Magnetic moments of TmMnGe (Pnma)

The starting structure is Materials Project mp-20114.

Method
VASP relaxed the atoms and the lattice in PBE, with PBE PAW potentials (Mn_pv, Ge_d, Tm_3), a 520 eV cutoff, Gaussian smearing of 0.1 eV and 4×7×4 k-points along the computed cell's own vectors. The spins are collinear and spin–orbit coupling is left out, so no moment has an orbital part. An atom's moment is the part within a sphere round it, so the atoms' moments needn't add up to the cell's. In a test, such moments on V to Ni lay typically 0.2 to 0.4 μB from measured ordered moments. In a test, a search of spin orders like the one below ended with antiparallel spins for three in four known antiferromagnets, and with parallel ones for seven in eight ferromagnets.

Computing times, on virtual CPUs of a shared server
Method | k-points | Work | Runs | Total CPU time
PBE (VASP) | 4×7×4 | 1 cell of 12 atoms, relaxed | 10 | 6.7 h
A total includes any relaxation, mostly from another method's geometry, and further runs for band edges, spin states, other properties or references, whose cells and meshes can differ.

The 4f electrons of Tm are frozen in the core, as in Tm³⁺, so no computed moment includes theirs. By Hund's rules the free ion has 7 μB, from spin and orbit together, and a crystal's field can lower that. The PBE formation energy is against the pure elements, each relaxed by the same method, and has no fitted corrections. In a test on known compounds, such values lay typically 0.05 eV per atom from measured enthalpies, and over 0.18 in one case of ten. It doesn't show whether the crystal is stable against other compounds.

Structure
The crystal is orthorhombic (Pnma). Its 12-atom cell in fractional coordinates:
a, b, c = 6.936, 4.089, 7.904 Å; α, β, γ = 90°, 90°, 90°
Mn 0.3604 0.75 0.5601
Mn 0.1396 0.25 0.0601
Mn 0.8604 0.75 0.9399
Mn 0.6396 0.25 0.4399
Ge 0.2746 0.25 0.3808
Ge 0.2254 0.75 0.8808
Ge 0.7746 0.25 0.1192
Ge 0.7254 0.75 0.6192
Tm 0.521 0.25 0.8164
Tm 0.479 0.75 0.1836
Tm 0.021 0.25 0.6836
Tm 0.979 0.75 0.3164

Spin moments in μB, without the 4f electrons of Tm, in the same order of atoms:
PBE: 3.14 −3.14 3.14 −3.14 0.00 0.00 0.00 0.00 −0.09 0.09 −0.09 0.09

Results
Net spin moment of the 12-atom cell, without the 4f electrons of Tm: PBE gives 0.00 μB
Formation energy: PBE gives −0.534 eV/atom
Volume: PBE gives 18.68 Å³ per atom

In PBE the state given has antiparallel spins that cancel, and no gap or one of under 0.1 eV. Its spins started with sizes of 4 μB on Mn. The crystal was first relaxed from a start with parallel spins, and two other patterns of signs were then tried at that geometry. The lower lay 115 meV per atom of Mn below the first state, so it was relaxed in its turn and is the one given. The first had parallel spins, with a net moment of 10.35 μB for this cell. An order that wasn't tried may lie lower. The relaxation kept the symmetry of the atoms and their starting spins. Any distortions of under 0.02 Å were then averaged out.

Experiment
The measured lattice constant a is 6.949 Å (Klosek et al., 2003), while PBE gives 6.936 Å. The measured lattice constant b is 4.0563 Å (Klosek et al., 2003), while PBE gives 4.089 Å. The measured lattice constant c is 8.066 Å (Klosek et al., 2003), while PBE gives 7.904 Å.